Y4O (Pm-3m)

This crystal was derived from La4O (Pm-3m) by replacing La by Y.

PBEsol: plane-wave DFT, gave the structure
HSE06: hybrid DFT, relaxed for itself

Computing times, on virtual CPUs of a shared AMD EPYC server
Method | k-points | One run
PBEsol | 7×7×7 | 10 s on 1 CPU
r2SCAN | 7×7×7 | 9.7 s on 1 CPU
HSE06 | 6×6×6 | 36 s on 2 CPUs
One run is the wall time to compute the 5-atom cell from scratch, at fixed geometry with those k-points, plus any analysis of its bands, orbitals and charges, which differs between methods.

PBEsol: This metal's shear constants change too much with the k-mesh or smearing to give. The plasma energy is the unscreened one, from the bands' slopes on the Fermi surface, which was sampled on a fine grid of its own, and not on the k-mesh. It is not the plasmon's energy, which is shifted by transitions between bands. Among metals that have been measured, Drude fits to optical data mostly come within 10% of such values for simple and noble metals. They are up to about 40% lower for transition metals and their compounds, and lower still for strongly correlated ones. The resistivity is only the part that phonons cause in a perfect, ordered crystal, by the Boltzmann equation with harmonic phonons and no thermal expansion. In tests, half of 74 compounds measured 1.1 to 2 times r2SCAN's value, or 1.2 to 2.1 times PBEsol's, in part from their defects. A quarter measured more, carbides often several times as much, and a few about a third less than was computed. Oxides are less sure: in IrO₂, both functionals give only about a quarter of a clean crystal's value. With a mean free path under about 3 nm a real metal's resistivity begins to saturate. That is left out, and may be why PBEsol puts titanium's and vanadium's about 25% high. HSE06 tends to make a metal's bands too wide and its moments too large, so a GGA is often nearer to measurement.

Formation energy (eV/atom): PBEsol gives −1.145, HSE06 gives −1.060
Volume per atom (Å³): PBEsol gives 23.24, HSE06 gives 24.54
Resistivity from phonons at 300 K (mean over directions), in μΩ cm: PBEsol gives 50.4
Drude plasma energy (mean over directions), in eV: PBEsol gives 3.78

It has no band gap in PBEsol, and the states at the Fermi level are mainly Y d. It has none in HSE06 either.

At 0 K, PBEsol finds no imaginary vibration in a supercell of 40 atoms.

The crystal is cubic (Pm-3m). Its primitive cell in extended XYZ format, in Å:
5
Lattice="4.8795 0 0 0 4.8795 0 0 0 4.8795" pbc="T T T"
O 2.44 2.44 2.44
Y 0 0 0
Y 0 2.44 2.44
Y 2.44 0 2.44
Y 2.44 2.44 0